Relaxed structures: HgZn4Te5

Shear strain was applied to HgZn4Te5 between [100] and [001]. The strain is the decrease of the right angle between them, in hundredths of a radian. Indices refer to the conventional cell of the ordered crystal (I-4m2). On the cubic axes of the simpler crystal in which Zn and Hg aren't told apart, [001] is of the type <100> and [100] is of the type <110>. Only the atoms relaxed in the strained cells.

HgZn4Te5 (I-4m2), relaxed in r2SCAN-L (VASP):
{"group": "I-4m2", "cell": {"a": 4.386, "c": 31.272}, "sites": [["Hg", "2a", 0, 0, 0], ["Te", "2c", 0, 0.5, 0.25], ["Te", "4f", 0, 0.5, 0.0577], ["Te", "4f", 0, 0.5, 0.6536], ["Zn", "4e", 0, 0, 0.2018], ["Zn", "4e", 0, 0, 0.3946]]}

HgZn4Te5 (I-4m2), relaxed in r2SCAN+SOC (our DFT code):
{"group": "I-4m2", "cell": {"a": 4.378, "c": 31.102}, "sites": [["Hg", "2a", 0, 0, 0], ["Te", "2c", 0, 0.5, 0.25], ["Te", "4f", 0, 0.5, 0.0565], ["Te", "4f", 0, 0.5, 0.6531], ["Zn", "4e", 0, 0, 0.2015], ["Zn", "4e", 0, 0, 0.3955]]}

HgZn4Te5 (I-4m2), relaxed in LDA (CP2K):
{"group": "I-4m2", "cell": {"a": 4.317, "c": 30.662}, "sites": [["Hg", "2a", 0, 0, 0], ["Te", "2c", 0, 0.5, 0.25], ["Te", "4f", 0, 0.5, 0.057], ["Te", "4f", 0, 0.5, 0.6532], ["Zn", "4e", 0, 0, 0.2016], ["Zn", "4e", 0, 0, 0.3952]]}

HgZn4Te5 (I-4m2), +1.2% shear strain between [100] and [001], relaxed in HSE06 (our DFT code):
{"group": "Cm", "cell": {"a": 31.496, "b": 4.397, "c": 4.398, "beta": 97.34}, "sites": [["Hg", "2a", 0.5, 0.5, 0.0033], ["Te", "2a", 0.0562, 0, 0.5557], ["Te", "2a", 0.1529, 0.5, 0.1522], ["Te", "2a", 0.25, 0, 0.7487], ["Te", "2a", 0.3471, 0.5, 0.3451], ["Te", "2a", 0.4439, 0, 0.9412], ["Zn", "2a", 0.1043, 0.5, 0.6063], ["Zn", "2a", 0.2014, 0, 0.2028], ["Zn", "2a", 0.2985, 0.5, 0.7992], ["Zn", "2a", 0.3957, 0, 0.3956]]}

HgZn4Te5 (I-4m2), +1.2% shear strain between [100] and [001], relaxed in PBEsol (our DFT code):
{"group": "Cm", "cell": {"a": 31.097, "b": 4.347, "c": 4.347, "beta": 97.35}, "sites": [["Hg", "2a", 0.5, 0.5, 0.0035], ["Te", "2a", 0.0568, 0, 0.5563], ["Te", "2a", 0.1532, 0.5, 0.1526], ["Te", "2a", 0.25, 0, 0.7486], ["Te", "2a", 0.3468, 0.5, 0.3448], ["Te", "2a", 0.4432, 0, 0.94], ["Zn", "2a", 0.1047, 0.5, 0.607], ["Zn", "2a", 0.2016, 0, 0.2031], ["Zn", "2a", 0.2984, 0.5, 0.7992], ["Zn", "2a", 0.3953, 0, 0.3947]]}

HgZn4Te5 (I-4m2), +1.2% shear strain between [100] and [001], relaxed in r2SCAN (our DFT code):
{"group": "Cm", "cell": {"a": 31.392, "b": 4.379, "c": 4.379, "beta": 97.33}, "sites": [["Hg", "2a", 0.5, 0.5, 0.005], ["Te", "2a", 0.0569, 0, 0.5575], ["Te", "2a", 0.1533, 0.5, 0.1527], ["Te", "2a", 0.25, 0, 0.7485], ["Te", "2a", 0.3468, 0.5, 0.3444], ["Te", "2a", 0.4431, 0, 0.9393], ["Zn", "2a", 0.1048, 0.5, 0.607], ["Zn", "2a", 0.2016, 0, 0.2029], ["Zn", "2a", 0.2984, 0.5, 0.7988], ["Zn", "2a", 0.3952, 0, 0.3937]]}

HgZn4Te5 (I-4m2), +1.2% shear strain between [100] and [001], relaxed in LDA (CP2K):
{"group": "Cm", "cell": {"a": 30.913, "b": 4.317, "c": 4.318, "beta": 97.34}, "sites": [["Hg", "2a", 0.5, 0.5, 0.0041], ["Te", "2a", 0.057, 0, 0.5569], ["Te", "2a", 0.1532, 0.5, 0.153], ["Te", "2a", 0.25, 0, 0.7488], ["Te", "2a", 0.3468, 0.5, 0.3446], ["Te", "2a", 0.443, 0, 0.9389], ["Zn", "2a", 0.1048, 0.5, 0.6075], ["Zn", "2a", 0.2016, 0, 0.2034], ["Zn", "2a", 0.2984, 0.5, 0.7993], ["Zn", "2a", 0.3952, 0, 0.3934]]}

HgZn4Te5 (I-4m2), +2.4% shear strain between [100] and [001], relaxed in HSE06 (our DFT code):
{"group": "Cm", "cell": {"a": 31.445, "b": 4.397, "c": 4.398, "beta": 96.66}, "sites": [["Hg", "2a", 0.5, 0.5, 0.0068], ["Te", "2a", 0.0562, 0, 0.5552], ["Te", "2a", 0.1529, 0.5, 0.1514], ["Te", "2a", 0.25, 0, 0.7474], ["Te", "2a", 0.3471, 0.5, 0.3431], ["Te", "2a", 0.4439, 0, 0.9385], ["Zn", "2a", 0.1042, 0.5, 0.6082], ["Zn", "2a", 0.2014, 0, 0.2041], ["Zn", "2a", 0.2985, 0.5, 0.7999], ["Zn", "2a", 0.3957, 0, 0.3953]]}

HgZn4Te5 (I-4m2), +2.4% shear strain between [100] and [001], relaxed in PBEsol (our DFT code):
{"group": "Cm", "cell": {"a": 31.046, "b": 4.347, "c": 4.347, "beta": 96.67}, "sites": [["Hg", "2a", 0.5, 0.5, 0.007], ["Te", "2a", 0.0568, 0, 0.5558], ["Te", "2a", 0.1532, 0.5, 0.152], ["Te", "2a", 0.25, 0, 0.7473], ["Te", "2a", 0.3468, 0.5, 0.3427], ["Te", "2a", 0.4432, 0, 0.9369], ["Zn", "2a", 0.1047, 0.5, 0.6094], ["Zn", "2a", 0.2016, 0, 0.2046], ["Zn", "2a", 0.2984, 0.5, 0.8001], ["Zn", "2a", 0.3953, 0, 0.3942]]}

HgZn4Te5 (I-4m2), +2.4% shear strain between [100] and [001], relaxed in r2SCAN (our DFT code):
{"group": "Cm", "cell": {"a": 31.342, "b": 4.379, "c": 4.38, "beta": 96.66}, "sites": [["Hg", "2a", 0.5, 0.5, 0.01], ["Te", "2a", 0.0569, 0, 0.5581], ["Te", "2a", 0.1533, 0.5, 0.1523], ["Te", "2a", 0.25, 0, 0.7471], ["Te", "2a", 0.3468, 0.5, 0.3421], ["Te", "2a", 0.4431, 0, 0.9355], ["Zn", "2a", 0.1048, 0.5, 0.6093], ["Zn", "2a", 0.2016, 0, 0.2042], ["Zn", "2a", 0.2984, 0.5, 0.7992], ["Zn", "2a", 0.3952, 0, 0.3923]]}

HgZn4Te5 (I-4m2), +2.4% shear strain between [100] and [001], relaxed in LDA (CP2K):
{"group": "Cm", "cell": {"a": 30.863, "b": 4.317, "c": 4.318, "beta": 96.66}, "sites": [["Hg", "2a", 0.5, 0.5, 0.0082], ["Te", "2a", 0.057, 0, 0.5567], ["Te", "2a", 0.1532, 0.5, 0.1521], ["Te", "2a", 0.25, 0, 0.7475], ["Te", "2a", 0.3468, 0.5, 0.3427], ["Te", "2a", 0.4431, 0, 0.9356], ["Zn", "2a", 0.1048, 0.5, 0.6094], ["Zn", "2a", 0.2016, 0, 0.2049], ["Zn", "2a", 0.2984, 0.5, 0.8002], ["Zn", "2a", 0.3952, 0, 0.3927]]}

HgZn4Te5 (I-4m2), +3.6% shear strain between [100] and [001], relaxed in HSE06 (our DFT code):
{"group": "Cm", "cell": {"a": 31.396, "b": 4.397, "c": 4.398, "beta": 95.99}, "sites": [["Hg", "2a", 0.5, 0.5, 0.0104], ["Te", "2a", 0.0562, 0, 0.5548], ["Te", "2a", 0.1529, 0.5, 0.1507], ["Te", "2a", 0.25, 0, 0.7458], ["Te", "2a", 0.3472, 0.5, 0.3415], ["Te", "2a", 0.4439, 0, 0.9358], ["Zn", "2a", 0.1042, 0.5, 0.6102], ["Zn", "2a", 0.2014, 0, 0.2051], ["Zn", "2a", 0.2985, 0.5, 0.801], ["Zn", "2a", 0.3957, 0, 0.3948]]}

HgZn4Te5 (I-4m2), +3.6% shear strain between [100] and [001], relaxed in PBEsol (our DFT code):
{"group": "Cm", "cell": {"a": 30.997, "b": 4.347, "c": 4.347, "beta": 95.99}, "sites": [["Hg", "2a", 0.5, 0.5, 0.011], ["Te", "2a", 0.0568, 0, 0.5556], ["Te", "2a", 0.1532, 0.5, 0.1514], ["Te", "2a", 0.25, 0, 0.7458], ["Te", "2a", 0.3468, 0.5, 0.3407], ["Te", "2a", 0.4433, 0, 0.9336], ["Zn", "2a", 0.1047, 0.5, 0.6117], ["Zn", "2a", 0.2016, 0, 0.2059], ["Zn", "2a", 0.2984, 0.5, 0.8009], ["Zn", "2a", 0.3953, 0, 0.3934]]}

HgZn4Te5 (I-4m2), +3.6% shear strain between [100] and [001], relaxed in r2SCAN (our DFT code):
{"group": "Cm", "cell": {"a": 31.292, "b": 4.379, "c": 4.38, "beta": 95.98}, "sites": [["Hg", "2a", 0.4999, 0.5, 0.015], ["Te", "2a", 0.0569, 0, 0.5587], ["Te", "2a", 0.1533, 0.5, 0.1518], ["Te", "2a", 0.25, 0, 0.7456], ["Te", "2a", 0.3468, 0.5, 0.3398], ["Te", "2a", 0.4432, 0, 0.9317], ["Zn", "2a", 0.1047, 0.5, 0.6116], ["Zn", "2a", 0.2016, 0, 0.2054], ["Zn", "2a", 0.2984, 0.5, 0.7997], ["Zn", "2a", 0.3952, 0, 0.3907]]}

HgZn4Te5 (I-4m2), +3.6% shear strain between [100] and [001], relaxed in r2SCAN-L (VASP):
{"group": "Cm", "cell": {"a": 31.428, "b": 4.386, "c": 4.386, "beta": 95.96}, "sites": [["Hg", "2a", 0.0001, 0, 0.9765], ["Te", "2a", 0.0575, 0.5, 0.073], ["Te", "2a", 0.1536, 0, 0.6637], ["Te", "2a", 0.25, 0.5, 0.2555], ["Te", "2a", 0.3464, 0, 0.8465], ["Te", "2a", 0.4423, 0.5, 0.4348], ["Zn", "2a", 0.1053, 0.5, 0.6146], ["Zn", "2a", 0.2018, 0, 0.204], ["Zn", "2a", 0.2982, 0.5, 0.7952], ["Zn", "2a", 0.3948, 0, 0.3861]]}

HgZn4Te5 (I-4m2), +3.6% shear strain between [100] and [001], relaxed in r2SCAN+SOC (our DFT code):
{"group": "Cm", "cell": {"a": 31.258, "b": 4.378, "c": 4.379, "beta": 95.99}, "sites": [["Hg", "2a", 0.5, 0.5, 0.014], ["Te", "2a", 0.0565, 0, 0.5575], ["Te", "2a", 0.1531, 0.5, 0.1512], ["Te", "2a", 0.25, 0, 0.7456], ["Te", "2a", 0.347, 0.5, 0.3404], ["Te", "2a", 0.4436, 0, 0.9329], ["Zn", "2a", 0.1045, 0.5, 0.6109], ["Zn", "2a", 0.2015, 0, 0.2053], ["Zn", "2a", 0.2984, 0.5, 0.8002], ["Zn", "2a", 0.3955, 0, 0.3919]]}

HgZn4Te5 (I-4m2), +3.6% shear strain between [100] and [001], relaxed in LDA (CP2K):
{"group": "Cm", "cell": {"a": 30.815, "b": 4.317, "c": 4.318, "beta": 95.99}, "sites": [["Hg", "2a", 0.5, 0.5, 0.0124], ["Te", "2a", 0.057, 0, 0.5567], ["Te", "2a", 0.1532, 0.5, 0.1514], ["Te", "2a", 0.25, 0, 0.7459], ["Te", "2a", 0.3468, 0.5, 0.3408], ["Te", "2a", 0.4431, 0, 0.9322], ["Zn", "2a", 0.1048, 0.5, 0.6115], ["Zn", "2a", 0.2016, 0, 0.2061], ["Zn", "2a", 0.2984, 0.5, 0.8013], ["Zn", "2a", 0.3952, 0, 0.3918]]}
